Tetragonal Ba5CaN2Sb2 from first principles

Ba5CaN2Sb2 was modelled from Sr3NSb (Pm-3m) by replacing Sr by Ca, then replacing 83.3% of the Ca by Ba in an ordered pattern.

PBE: plane-wave DFT (VASP), gave the structure
MACE-MPA-0+D3(BJ): machine-learned potential, relaxed for itself

Computing times, on virtual CPUs of a shared server
Method | k-points | One run
PBE (VASP) | 4×4×4 | 4.7 min on 1 CPU
MACE-MPA-0+D3(BJ) | n/a | under 1 s on 1 CPU
One run is the wall time to compute the 10-atom cell from scratch, at fixed geometry with those k-points, plus any analysis of its bands, orbitals and charges, which differs between methods.

A machine-learned potential finds that this structure, once disturbed, distorts and gains at least 11 meV per atom.

data_Ba5CaN2Sb2
_symmetry_space_group_name_H-M 'I4/mmm'
_symmetry_Int_Tables_number 139
_cell_length_a 7.827
_cell_length_b 7.827
_cell_length_c 10.433
_cell_angle_alpha 90
_cell_angle_beta 90
_cell_angle_gamma 90
loop_
_atom_site_label
_atom_site_fract_x
_atom_site_fract_y
_atom_site_fract_z
N1 0 0 0.2647
Ba1 0.25 0.25 0.25
Ba2 0 0 0
Ca1 0 0 0.5
Sb1 0 0.5 0

Ba has 2 N at 2.76 to 2.77 and 4 Sb at 3.80 to 3.91 Å.

Property | PBE | MACE-MPA-0+D3(BJ)
Formation energy (eV/atom) | −0.843 | −0.881
Volume per atom (Å³) | 31.96 | 30.76
Bulk modulus (GPa) | n/a | 35

It has no band gap in PBE.

At 0 K, PBE finds it unstable, with imaginary vibration at the zone centre (down to 74i cm⁻¹).